Relaxed structures: SnGe3Te4

Films of SnGe3Te4 with (010) faces were cut to different thicknesses. Each has the bulk's composition, and bare surfaces. Indices refer to the conventional cell of the ordered crystal (Cm). On the hexagonal axes of the simpler crystal in which Ge and Te aren't told apart, (010) is of the type {11-20}. The in-plane lattice was held at the bulk's, and all atoms relaxed.

SnGe3Te4 (Cm), relaxed in PBEsol (GPAW):
{"group": "Cm", "cell": {"a": 7.442, "b": 4.22, "c": 14.124, "beta": 100.79}, "sites": [["Ge", "2a", 0.2459, 0.5, 0.241], ["Ge", "2a", 0.2523, 0, 0.7586], ["Ge", "2a", 0.496, 0.5, 0.9997], ["Sn", "2a", 0.0069, 0.5, 0.4999], ["Te", "2a", 0.147, 0, 0.3567], ["Te", "2a", 0.1519, 0.5, 0.8739], ["Te", "2a", 0.3993, 0, 0.1158], ["Te", "2a", 0.4055, 0.5, 0.6333]]}

The (010) surface of SnGe3Te4 (Cm), 4.2 Å film, relaxed in PBEsol (GPAW):
16
Lattice="14.124 0.0035 0 -1.3948 7.3108 0 0 0 15.1102" pbc="T T F"
Te 12.293 0.846 6.399
Te 8.483 2.743 6.435
Te 4.358 4.385 6.433
Te 0.55 6.281 6.399
Sn 5.72 7.215 6.731
Ge 3.139 1.681 6.932
Ge -0.643 3.556 6.921
Ge 9.7 5.436 6.932
Ge 10.397 1.781 8.178
Ge 2.441 5.336 8.178
Ge -1.34 7.212 8.189
Sn 6.418 3.559 8.379
Te 5.056 0.729 8.677
Te 1.247 2.626 8.712
Te 11.595 4.501 8.711
Te 7.786 6.398 8.675

The (010) surface of SnGe3Te4 (Cm), 6.3 Å film, relaxed in PBEsol (GPAW):
24
Lattice="14.124 0.0035 0 -1.3948 7.3108 0 0 0 17.2205" pbc="T T F"
Sn 7.243 0.071 6.464
Te 8.454 2.556 6.511
Te 4.274 4.251 6.535
Te 12.232 0.706 6.612
Te 0.536 6.134 6.603
Ge -0.586 3.833 6.723
Ge 9.742 5.698 6.699
Ge 3.26 1.909 6.788
Te 5.127 0.635 8.61
Ge 10.294 1.705 8.61
Te 1.174 2.564 8.61
Sn 6.447 3.468 8.61
Te 11.469 4.449 8.61
Ge 2.453 5.245 8.61
Te 7.702 6.3 8.61
Ge 12.74 7.13 8.61
Ge 3.26 1.909 10.433
Ge -0.586 3.833 10.498
Ge 9.742 5.698 10.521
Te 12.232 0.706 10.608
Te 0.536 6.134 10.618
Te 8.454 2.556 10.709
Te 4.274 4.251 10.685
Sn 7.243 0.071 10.757

The (010) surface of SnGe3Te4 (Cm), 8.4 Å film, relaxed in PBEsol (GPAW):
32
Lattice="14.124 0.0035 0 -1.3948 7.3108 0 0 0 19.3307" pbc="T T F"
Te 8.506 2.619 6.349
Te 12.255 0.758 6.44
Te 4.261 4.336 6.375
Te 0.514 6.198 6.447
Sn 5.789 7.287 6.65
Ge 3.168 1.814 6.843
Ge 9.75 5.527 6.845
Ge -0.603 3.67 6.875
Ge 10.391 1.816 8.225
Ge 2.469 5.393 8.232
Sn 6.445 3.578 8.265
Ge -1.329 7.268 8.256
Te 5.035 0.701 8.6
Te 7.774 6.305 8.635
Te 1.231 2.574 8.674
Te 11.547 4.441 8.67
Te 12.244 0.786 10.661
Te 8.471 2.65 10.696
Te 4.337 4.357 10.731
Te 0.533 6.23 10.656
Ge 3.167 1.737 11.099
Ge -0.632 3.613 11.075
Ge 9.694 5.472 11.106
Sn 5.747 7.234 11.066
Ge 0.094 0.015 12.456
Ge 10.448 1.871 12.486
Ge 2.47 5.469 12.488
Sn 6.487 3.632 12.681
Te 1.211 2.543 12.884
Te 11.557 4.414 12.891
Te 4.959 0.68 12.956
Te 7.808 6.274 12.982

The (010) surface of SnGe3Te4 (Cm), 10.6 Å film, relaxed in PBEsol (GPAW):
40
Lattice="14.124 0.0035 0 -1.3948 7.3108 0 0 0 21.441" pbc="T T F"
Sn 7.207 0.023 6.537
Te 8.505 2.552 6.479
Te 4.247 4.304 6.49
Te 12.271 0.714 6.597
Te 0.501 6.158 6.606
Ge 3.165 1.894 6.749
Ge 9.786 5.592 6.727
Ge -0.595 3.745 6.802
Te 5.017 0.695 8.534
Ge 10.367 1.741 8.472
Sn 6.441 3.52 8.466
Ge 2.453 5.33 8.476
Ge -1.354 7.199 8.533
Te 1.21 2.568 8.649
Te 11.516 4.433 8.636
Te 7.772 6.274 8.557
Sn 7.169 0.049 10.72
Te 12.231 0.743 10.72
Ge 3.252 1.924 10.72
Te 8.451 2.583 10.72
Ge -0.571 3.814 10.72
Te 4.325 4.343 10.72
Ge 9.74 5.65 10.72
Te 0.571 6.194 10.72
Te 1.21 2.568 12.792
Te 11.516 4.433 12.805
Te 5.017 0.695 12.907
Te 7.772 6.274 12.884
Ge -1.354 7.199 12.908
Ge 10.367 1.741 12.969
Sn 6.441 3.52 12.975
Ge 2.453 5.33 12.965
Ge -0.595 3.745 14.639
Ge 3.165 1.894 14.692
Ge 9.786 5.592 14.714
Te 12.271 0.714 14.844
Te 0.501 6.158 14.835
Sn 7.207 0.023 14.903
Te 8.505 2.552 14.962
Te 4.247 4.304 14.951
